Relaxed structures: Ga2SeS

Sheets with different numbers of (0001) layers were taken from layered Ga2SeS, stacked as in the bulk. Indices refer to the conventional cell of the ordered crystal (R3m). Each sheet stands free in vacuum, and its atoms and in-plane lattice relaxed.

Ga2SeS (R3m), relaxed in PBE+D3(BJ) (GPAW):
{"group": "R3m", "cell": {"a": 3.695, "c": 23.463}, "sites": [["Ga", "3a", 0, 0, 0.8933], ["Ga", "3a", 0, 0, 0.9978], ["S", "3a", 0, 0, 0.3764], ["Se", "3a", 0, 0, 0.1747]]}

A sheet of Ga2SeS (R3m), 2 layers, relaxed in PBE+D3(BJ) (GPAW):
8
Lattice="3.6926 0 0 -1.8463 3.1979 0 0 0 25.5678" pbc="T T F"
Se 0 0 6.482
Ga 1.846 1.066 7.712
Ga 1.846 1.066 10.166
S 0 0 11.225
Se 1.846 1.066 14.338
Ga 0 2.132 15.563
Ga 0 2.132 18.019
S 1.846 1.066 19.081

A sheet of Ga2SeS (R3m), 3 layers, relaxed in PBE+D3(BJ) (GPAW):
12
Lattice="3.6934 0 0 -1.8467 3.1985 0 0 0 33.4022" pbc="T T F"
Se 0 0 6.488
Ga 1.847 1.066 7.717
Ga 1.847 1.066 10.171
S 0 0 11.23
Se 1.847 1.066 14.332
Ga 0 2.132 15.556
Ga 0 2.132 18.009
S 1.847 1.066 19.066
Se 0 2.132 22.168
Ga 0 0 23.393
Ga 0 0 25.848
S 0 2.132 26.909
